Relaxed structures: Ga2AlAs2Sb

In Ga2AlAs2Sb, one Sb atom in 6 was replaced by Ge or Bi. All runs used one cell of 36 atoms, in which the atoms and the lattice relaxed.

Ge substituting for Sb in Ga2AlAs2Sb (Cm), 1 in 6, relaxed in PBE (VASP):
36
Lattice="-2.9593 -6.1854 6.2233 -2.9593 6.1854 6.2233 -11.8387 0 -0.0254" pbc="T T T"
Al -5.923 0 -0.014
Al -0.085 0 0.126
As -10.363 0 2.032
As -4.453 0 2.006
Sb -13.333 -2.064 4.125
Sb -7.408 -2.09 4.133
Ga -11.685 0 4.146
Ga -5.753 0 4.122
Sb -13.333 2.064 4.125
Sb -7.408 2.09 4.133
As -10.336 -4.136 6.22
As -4.449 -4.126 6.221
As -4.429 0 6.234
As -10.336 4.136 6.22
As -4.449 4.126 6.221
Al -8.959 -2.055 6.325
Al -3.032 -2.068 6.345
As -10.363 0 6.255
Al -8.959 2.055 6.325
Al -3.032 2.068 6.345
Ga -11.898 -4.121 8.172
Ga -5.984 -4.124 8.189
As -13.303 -2.043 8.246
Ga -5.993 0 8.183
As -13.303 2.043 8.246
Ga -11.898 4.121 8.172
Ga -5.984 4.124 8.189
As -7.423 -2.058 8.276
Ga -11.8 0 8.319
As -7.423 2.058 8.276
Ga -14.635 -2.066 10.345
Sb -16.29 0 10.347
Ga -14.635 2.066 10.345
Ga -8.804 -1.907 10.36
Ge -10.41 0 10.376
Ga -8.804 1.907 10.36

Bi substituting for Sb in Ga2AlAs2Sb (Cm), 1 in 6, relaxed in PBE (VASP):
36
Lattice="-2.9595 -6.2747 6.2654 -2.9595 6.2747 6.2654 -11.81 0 -0.0115" pbc="T T T"
Al -0.07 0 0.111
Al -6.016 0 0.159
As -10.336 0 2.048
As -4.432 0 2.073
Ga -5.74 -4.148 4.167
Sb -13.297 -2.089 4.167
Sb -7.391 -2.087 4.176
Ga -11.677 0 4.152
Ga -5.775 0 4.18
Sb -13.297 2.089 4.167
Sb -7.391 2.087 4.176
Ga -5.74 4.148 4.167
As -10.342 -4.177 6.285
As -4.412 -4.182 6.284
As -10.33 0 6.262
As -4.423 0 6.286
As -10.342 4.177 6.285
As -4.412 4.182 6.284
Al -8.941 -2.093 6.375
Al -3.036 -2.092 6.38
Al -8.941 2.093 6.375
Al -3.036 2.092 6.38
Ga -11.888 -4.177 8.245
Ga -5.971 -4.185 8.239
Ga -11.91 0 8.198
Ga -5.974 0 8.246
Ga -11.888 4.177 8.245
Ga -5.971 4.185 8.239
As -13.31 -2.093 8.318
As -7.382 -2.097 8.315
As -13.31 2.093 8.318
As -7.382 2.097 8.315
Ga -14.643 -2.091 10.431
Sb -16.256 0 10.433
Bi -10.36 0 10.447
Ga -14.643 2.091 10.431
